Relaxed structures: Sc5Pd4Si6

One point defect at a time was put into Sc5Pd4Si6: Si vacancy (next to 2 Pd, 6 Sc and 1 Si); O interstitial. The perfect cell has 30 atoms. Its lattice was held, and the atoms relaxed.

Sc5Pd4Si6 (C2/m), relaxed in r2SCAN:
{"group": "C2/m", "cell": {"a": 13.797, "b": 9.467, "c": 3.982, "beta": 106.77}, "sites": [["Pd", "8j", 0.1687, 0.2674, 0.1686], ["Sc", "2a", 0, 0, 0], ["Sc", "4h", 0, 0.3286, 0.5], ["Sc", "4i", 0.2276, 0.5, 0.7277], ["Si", "4i", 0.0886, 0.5, 0.0885], ["Si", "8j", 0.1468, 0.1239, 0.6466]]}

Sc5Pd4Si6 (C2/m), relaxed in PBEsol:
{"group": "C2/m", "cell": {"a": 13.645, "b": 9.432, "c": 3.955, "beta": 106.85}, "sites": [["Pd", "8j", 0.169, 0.2677, 0.1692], ["Sc", "2a", 0, 0, 0], ["Sc", "4h", 0, 0.3297, 0.5], ["Sc", "4i", 0.228, 0.5, 0.7278], ["Si", "4i", 0.0894, 0.5, 0.0894], ["Si", "8j", 0.1464, 0.1245, 0.6465]]}

A neutral Si vacancy (next to 2 Pd, 6 Sc and 1 Si) in Sc5Pd4Si6 (C2/m), 30-atom cell, relaxed in r2SCAN:
29
Lattice="7.9635 0 0 1.9909 -4.7333 -6.6049 1.9909 4.7333 -6.6049" pbc="T T T"
Sc 7.979 0 -13.197
Si 5.973 -1.182 -11.237
Si 9.955 -1.167 -11.24
Si 5.973 1.182 -11.237
Si 9.955 1.167 -11.24
Sc 4.034 0 -9.591
Sc 7.91 0 -9.593
Pd 5.973 -2.237 -8.844
Pd 9.957 -2.198 -8.836
Pd 5.973 2.237 -8.844
Pd 9.957 2.198 -8.836
Si 9.952 0 -7.771
Sc 3.979 -1.64 -6.6
Sc 7.962 -1.645 -6.596
Sc 3.979 1.64 -6.6
Sc 7.962 1.645 -6.596
Si 5.969 0 -5.626
Si 1.995 0 -5.434
Pd 1.986 -2.188 -4.36
Pd 5.978 -2.179 -4.374
Pd 1.986 2.188 -4.36
Pd 5.978 2.179 -4.374
Sc 4.038 0 -3.643
Sc 7.907 0 -3.644
Si 1.98 -1.164 -1.926
Si 5.985 -1.172 -1.917
Si 1.98 1.164 -1.926
Si 5.985 1.172 -1.917
Sc 7.948 0 -0.002

A neutral Si vacancy (next to 2 Pd, 6 Sc and 1 Si) in Sc5Pd4Si6 (C2/m), 30-atom cell, relaxed in PBEsol:
29
Lattice="7.9097 0 0 1.9774 -4.716 -6.5296 1.9774 4.716 -6.5296" pbc="T T T"
Sc 11.851 0 -13.055
Sc 7.924 0 -13.045
Si 5.934 -1.184 -11.119
Si 9.887 -1.166 -11.109
Si 5.934 1.184 -11.119
Si 9.887 1.166 -11.109
Sc 4.029 0 -9.466
Sc 7.836 0 -9.469
Pd 5.933 -2.218 -8.736
Pd 9.888 -2.189 -8.74
Pd 5.933 2.218 -8.736
Pd 9.888 2.189 -8.74
Si 9.884 0 -7.696
Sc 3.944 -1.628 -6.529
Sc 7.917 -1.635 -6.522
Sc 3.944 1.628 -6.529
Sc 7.917 1.635 -6.522
Si 5.928 0 -5.58
Si 1.982 0 -5.361
Pd 1.974 -2.181 -4.305
Pd 5.936 -2.166 -4.325
Pd 1.974 2.181 -4.305
Pd 5.936 2.166 -4.325
Sc 4.012 0 -3.598
Sc 7.852 0 -3.602
Si 1.967 -1.163 -1.906
Si 5.944 -1.172 -1.898
Si 1.967 1.163 -1.906
Si 5.944 1.172 -1.898

A neutral O interstitial in Sc5Pd4Si6 (C2/m), 30-atom cell, relaxed in r2SCAN:
31
Lattice="7.9635 0 0 1.9909 -4.7333 -6.6049 1.9909 4.7333 -6.6049" pbc="T T T"
Si 10.017 -1.152 -11.287
Si 10.005 1.189 -11.327
Si 6.054 1.289 -11.17
Si 6.037 -1.145 -11.112
Sc 4.01 0.052 -9.624
Sc 8.063 0.051 -9.62
Pd 6.038 -2.181 -8.817
Pd 10.015 -2.166 -8.814
Pd 6.039 2.246 -8.847
Pd 10.019 2.238 -8.845
Si 6.035 0.038 -7.806
Si 10.018 0.038 -7.779
Sc 2.123 -4.73 -6.607
Sc 4.054 -1.61 -6.632
Sc 8.022 -1.57 -6.619
Sc 4.039 1.667 -6.621
Sc 8.031 1.659 -6.618
O 4.04 3.692 -6.249
Si 6.03 0.046 -5.468
Si 2.063 0.054 -5.448
Pd 2.034 -2.167 -4.472
Pd 6.066 -2.135 -4.382
Pd 2.038 2.22 -4.33
Pd 6.053 2.216 -4.33
Sc 4.082 0.057 -3.633
Sc 7.993 0.053 -3.624
Si 2.054 -1.19 -2.235
Si 2.046 1.172 -1.978
Si 6.04 -1.135 -1.92
Si 6.045 1.2 -1.927
Sc 3.977 0.004 -0.006

A neutral O interstitial in Sc5Pd4Si6 (C2/m), 30-atom cell, relaxed in PBEsol:
31
Lattice="7.9097 0 0 1.9774 -4.716 -6.5296 1.9774 4.716 -6.5296" pbc="T T T"
Si 9.948 -1.154 -11.157
Si 9.936 1.191 -11.196
Si 6.014 1.277 -11.068
Si 5.997 -1.148 -11.002
Sc 8.004 0.05 -9.516
Sc 3.988 0.05 -9.519
Pd 5.999 2.23 -8.754
Pd 9.95 2.223 -8.755
Pd 6 -2.17 -8.715
Pd 9.946 -2.151 -8.723
Si 5.994 0.038 -7.724
Si 9.951 0.038 -7.699
Sc 4.026 -1.588 -6.552
Sc 2.094 -4.712 -6.529
Sc 5.942 -4.709 -6.533
Sc 7.968 -1.555 -6.54
Sc 4.013 1.65 -6.538
Sc 7.977 1.644 -6.54
O 4.013 3.687 -6.243
Si 5.99 0.044 -5.391
Si 2.048 0.051 -5.371
Pd 2.022 -2.16 -4.409
Pd 6.021 -2.126 -4.325
Pd 2.029 2.21 -4.281
Pd 6.007 2.206 -4.283
Sc 4.051 0.054 -3.575
Sc 7.943 0.053 -3.569
Si 2.039 -1.185 -2.174
Si 6 -1.138 -1.896
Si 2.031 1.186 -1.945
Si 6.006 1.201 -1.896
